Tl3SbTe3 (R3m)

Tl3SbTe3 was derived from Tl3SbS3 (R3m) by replacing S by Te.

Method
VASP relaxed the cell in PBE, with PBE PAW potentials (Sb, Te, Tl_d), a 520 eV cutoff, Gaussian smearing of 0.02 eV. That geometry also served for G0W0@PBE (VASP). A copy was also relaxed with the machine-learned potential PET-MAD-S 1.6.

Computing times, on virtual CPUs of a shared server
Method | k-points | One run
PBE (VASP) | 5×5×5 | not given
rSCAN (GPAW) | 5×5×5 | 13 min on 8 CPUs
B3PW91 (PySCF) | 3×3×3 | not given
G0W0@PBE (VASP) | 2×2×2 | not given
PET-MAD-S 1.6 | n/a | under 1 s on 1 CPU
One run is the wall time to compute the 7-atom cell from scratch, at fixed geometry with those k-points, plus any analysis of its bands, orbitals and charges, which differs between methods.

The G0W0@PBE gap is rough, as its k-mesh is coarse. Spin-orbit coupling is left out of the properties listed below, though the crystal holds Te and Tl. In PBE, the conduction edge lies off the points of symmetry and was only roughly located, which at times puts the electron mass 10% or more off. In PBE, the valence edge lies off the points of symmetry and was only roughly located, which at times puts the hole mass 10% or more off.

Structure
data_Tl3SbTe3
_symmetry_space_group_name_H-M 'R3m'
_symmetry_Int_Tables_number 160
_cell_length_a 11.137
_cell_length_b 11.137
_cell_length_c 7.39
_cell_angle_alpha 90
_cell_angle_beta 90
_cell_angle_gamma 120
loop_
_atom_site_label
_atom_site_fract_x
_atom_site_fract_y
_atom_site_fract_z
Te1 0.4057 0.2028 0.1919
Sb1 0 0 0.034
Tl1 0.0466 0.5233 0.0633

Properties
Property | Method and value
Band gap (eV) | PBE gives 0.58, G0W0@PBE gives 0.97
Formation energy (eV/atom) | PBE gives −0.223, PET-MAD-S 1.6 gives −0.305
Volume per atom (Å³) | PBE gives 37.80, PET-MAD-S 1.6 gives 37.24
Bulk modulus (GPa) | PET-MAD-S 1.6 gives 16
Harmonic-mean electron mass (m_e) | PBE gives 0.196
Harmonic-mean hole mass (m_e) | PBE gives 0.78

In PBE the gap is indirect; the valence edge is mainly Te p. WC in the program GPAW disagrees on the band gap, giving 0.11 eV. The hybrid B3PW91 in the program PySCF disagrees on the band gap, giving 1.35 eV.

Stability
At 0 K, PBE finds a vibration that is very soft or unstable.